Relaxed structures: La4PoTe3

In La4PoTe3, one Po atom in 4 was replaced by Sn or Bi. All runs used one cell of 32 atoms, in which the atoms and the lattice relaxed.

La4PoTe3 (Pm-3m), relaxed in vdW-DF2 (VASP):
{"group": "Pm-3m", "cell": {"a": 6.73}, "sites": [["La", "1a", 0, 0, 0], ["La", "3c", 0, 0.5, 0.5], ["Po", "1b", 0.5, 0.5, 0.5], ["Te", "3d", 0, 0, 0.5]]}

La4PoTe3 (Pm-3m), relaxed in LDA (CP2K):
{"group": "Pm-3m", "cell": {"a": 6.403}, "sites": [["La", "1a", 0, 0, 0], ["La", "3c", 0, 0.5, 0.5], ["Po", "1b", 0.5, 0.5, 0.5], ["Te", "3d", 0, 0, 0.5]]}

Sn substituting for Po in La4PoTe3 (Pm-3m), 1 in 4, relaxed in r2SCAN (our DFT code):
{"group": "Im-3m", "cell": {"a": 13.07}, "sites": [["La", "8c", 0.25, 0.25, 0.25], ["La", "12d", 0, 0.25, 0.5], ["La", "12e", 0, 0, 0.2425], ["Po", "6b", 0, 0, 0.5], ["Sn", "2a", 0, 0, 0], ["Te", "24h", 0, 0.2503, 0.2503]]}

Sn substituting for Po in La4PoTe3 (Pm-3m), 1 in 4, relaxed in PBEsol (our DFT code):
{"group": "Im-3m", "cell": {"a": 12.864}, "sites": [["La", "8c", 0.25, 0.25, 0.25], ["La", "12d", 0, 0.25, 0.5], ["La", "12e", 0, 0, 0.2441], ["Po", "6b", 0, 0, 0.5], ["Sn", "2a", 0, 0, 0], ["Te", "24h", 0, 0.2502, 0.2502]]}

Sn substituting for Po in La4PoTe3 (Pm-3m), 1 in 4, relaxed in vdW-DF2 (VASP):
{"group": "Im-3m", "cell": {"a": 13.456}, "sites": [["La", "8c", 0.25, 0.25, 0.25], ["La", "12d", 0, 0.25, 0.5], ["La", "12e", 0, 0, 0.2412], ["Po", "6b", 0, 0, 0.5], ["Sn", "2a", 0, 0, 0], ["Te", "24h", 0, 0.2502, 0.2502]]}

Sn substituting for Po in La4PoTe3 (Pm-3m), 1 in 4, relaxed in HSE06 (our DFT code):
{"group": "Im-3m", "cell": {"a": 12.996}, "sites": [["La", "8c", 0.25, 0.25, 0.25], ["La", "12d", 0, 0.25, 0.5], ["La", "12e", 0, 0, 0.2424], ["Po", "6b", 0, 0, 0.5], ["Sn", "2a", 0, 0, 0], ["Te", "24h", 0, 0.2503, 0.2503]]}

Sn substituting for Po in La4PoTe3 (Pm-3m), 1 in 4, relaxed in LDA (CP2K):
{"group": "Im-3m", "cell": {"a": 12.806}, "sites": [["La", "8c", 0.25, 0.25, 0.25], ["La", "12d", 0, 0.25, 0.5], ["La", "12e", 0, 0, 0.2432], ["Po", "6b", 0, 0, 0.5], ["Sn", "2a", 0, 0, 0], ["Te", "24h", 0, 0.25, 0.25]]}

Bi substituting for Po in La4PoTe3 (Pm-3m), 1 in 4, relaxed in r2SCAN (our DFT code):
{"group": "Im-3m", "cell": {"a": 13.071}, "sites": [["Bi", "2a", 0, 0, 0], ["La", "8c", 0.25, 0.25, 0.25], ["La", "12d", 0, 0.25, 0.5], ["La", "12e", 0, 0, 0.2469], ["Po", "6b", 0, 0, 0.5], ["Te", "24h", 0, 0.2501, 0.2501]]}

Bi substituting for Po in La4PoTe3 (Pm-3m), 1 in 4, relaxed in PBEsol (our DFT code):
{"group": "Im-3m", "cell": {"a": 12.864}, "sites": [["Bi", "2a", 0, 0, 0], ["La", "8c", 0.25, 0.25, 0.25], ["La", "12d", 0, 0.25, 0.5], ["La", "12e", 0, 0, 0.2477], ["Po", "6b", 0, 0, 0.5], ["Te", "24h", 0, 0.2501, 0.2501]]}

Bi substituting for Po in La4PoTe3 (Pm-3m), 1 in 4, relaxed in vdW-DF2 (VASP):
{"group": "Im-3m", "cell": {"a": 13.461}, "sites": [["Bi", "2a", 0, 0, 0], ["La", "8c", 0.25, 0.25, 0.25], ["La", "12d", 0, 0.25, 0.5], ["La", "12e", 0, 0, 0.2464], ["Po", "6b", 0, 0, 0.5], ["Te", "24h", 0, 0.2501, 0.2501]]}

Bi substituting for Po in La4PoTe3 (Pm-3m), 1 in 4, relaxed in HSE06 (our DFT code):
{"group": "Im-3m", "cell": {"a": 12.996}, "sites": [["Bi", "2a", 0, 0, 0], ["La", "8c", 0.25, 0.25, 0.25], ["La", "12d", 0, 0.25, 0.5], ["La", "12e", 0, 0, 0.2468], ["Po", "6b", 0, 0, 0.5], ["Te", "24h", 0, 0.2501, 0.2501]]}

Bi substituting for Po in La4PoTe3 (Pm-3m), 1 in 4, relaxed in LDA (CP2K):
{"group": "Im-3m", "cell": {"a": 12.81}, "sites": [["Bi", "2a", 0, 0, 0], ["La", "8c", 0.25, 0.25, 0.25], ["La", "12d", 0, 0.25, 0.5], ["La", "12e", 0, 0, 0.2471], ["Po", "6b", 0, 0, 0.5], ["Te", "24h", 0, 0.25, 0.25]]}
